Magnetic moments of ScMnNiGa2 (P4/nmm)

The starting structure is that of NdNi2Sn2 (P4/nmm), with the Ni on one of its sites replaced by Mn, Sn replaced by Ga, and Nd replaced by Sc.

VASP relaxed the atoms and the lattice in PBE, with PBE PAW potentials (Sc_sv, Mn_pv, Ni_pv, Ga_d), a 520 eV cutoff, Gaussian smearing of 0.1 eV and 7×7×1 k-points along the computed cell's own vectors. The spins are collinear and spin–orbit coupling is left out, so no moment has an orbital part. An atom's moment is the part within a sphere round it, so the atoms' moments needn't add up to the cell's. In a test, such moments on V to Ni lay typically 0.2 to 0.4 μB from measured ordered moments. In a test, a search of spin orders like the one below ended with antiparallel spins for three in four known antiferromagnets, and with parallel ones for seven in eight ferromagnets.

Computing times, on virtual CPUs of a shared Intel Xeon server
Method | k-points | Work | Runs | Total CPU time
PBE (VASP) | 7×7×1 | 1 cell of 20 atoms, relaxed | 9 | 3.4 h
A total includes any relaxation, mostly from another method's geometry, and further runs for band edges, spin states, other properties or references, whose cells and meshes can differ.

The atoms moved far, or the cell changed much in shape, as it relaxed. So its bonds may not be those of the starting structure. The PBE formation energy is against the pure elements, each relaxed by the same method, and has no fitted corrections. In a test on known compounds, such values lay typically 0.05 eV per atom from measured enthalpies, and over 0.18 in one case of ten. It doesn't show whether the crystal is stable against other compounds.

The crystal is tetragonal (P4/nmm). Its 20-atom cell in fractional coordinates:
a, b, c = 3.804, 3.804, 21.824 Å; α, β, γ = 90°, 90°, 90°
Sc 0 0.5 0.3693
Sc 0.5 0 0.1307
Sc 0 0.5 0.8693
Sc 0.5 0 0.6307
Mn 0 0 0
Mn 0.5 0.5 0
Mn 0 0 0.5
Mn 0.5 0.5 0.5
Ni 0 0.5 0.1803
Ni 0.5 0 0.3197
Ni 0 0.5 0.6803
Ni 0.5 0 0.8197
Ga 0.5 0 0.4261
Ga 0 0.5 0.0739
Ga 0 0 0.25
Ga 0.5 0.5 0.25
Ga 0.5 0 0.9261
Ga 0 0.5 0.5739
Ga 0 0 0.75
Ga 0.5 0.5 0.75

Spin moments in μB, in the same order of atoms:
PBE: 0.16 −0.16 −0.16 0.16 2.70 2.70 −2.70 −2.70 −0.03 0.03 0.03 −0.03 0.09 −0.09 0.00 0.00 −0.09 0.09 0.00 0.00

Property | Method and value
Net spin moment of the 20-atom cell | PBE gives 0.00 μB
Formation energy | PBE gives −0.356 eV/atom
Volume | PBE gives 15.79 Å³ per atom

In PBE the state given has antiparallel spins that cancel, and no gap or one of under 0.1 eV. Its spins started with sizes of 4 μB on Mn. The cell was doubled to hold this order. The crystal was first relaxed from a start with parallel spins, and two other patterns of signs were then tried at that geometry. The lower lay 22 meV per atom of Mn below the first state, so it was relaxed in its turn and is the one given. The first had parallel spins, with a net moment of 9.08 μB for this cell. An order that wasn't tried may lie lower. The relaxation kept the symmetry of the atoms and their starting spins. Any distortions of under 0.02 Å were then averaged out.